Computed properties of TaNb4N5 (P-6m2)

The starting structure is that of NbN (P-6m2), with 1/5 of the Nb replaced by Ta in one ordered arrangement.

The geometry is from PBEsol (VASP, 520 eV cutoff) under symmetry constraints. Values from the machine-learned potential PET-OMAD-S follow a separate relaxation.

Computing times, on virtual CPUs of a shared server
Method | k-points | One run
PBEsol (VASP) | 12×12×2 | 2.1 min on 1 CPU
MS2 (VASP) | 12×12×2 | 4.9 min on 2 CPUs
PET-OMAD-S | n/a | under 1 s on 1 CPU
One run is the wall time to compute the 10-atom cell from scratch, at fixed geometry with those k-points, plus any analysis of its bands, orbitals and charges, which differs between methods.

The density of states is a broadened average over interpolated bands, and can be 20% or more from the value at the Fermi level itself.

Hexagonal, P-6m2 (No. 187), with a = 2.932 Å, c = 14.299 Å
N 2h (1/3, 2/3, 0.1999), 1c (1/3, 2/3, 0), 2h (1/3, 2/3, 0.4003)
Nb 2i (2/3, 1/3, 0.0999), 2i (2/3, 1/3, 0.2997)
Ta 1f (2/3, 1/3, 1/2)

Method | Formation energy (eV/atom) | Bulk modulus (GPa) | Density of states within 0.4 eV of E_F (states/eV per atom)
PBEsol | −1.375 | n/a | 0.12
PET-OMAD-S | −1.353 | 300 | n/a

At 0 K, PET-OMAD-S finds no imaginary vibration in a supercell of 40 atoms.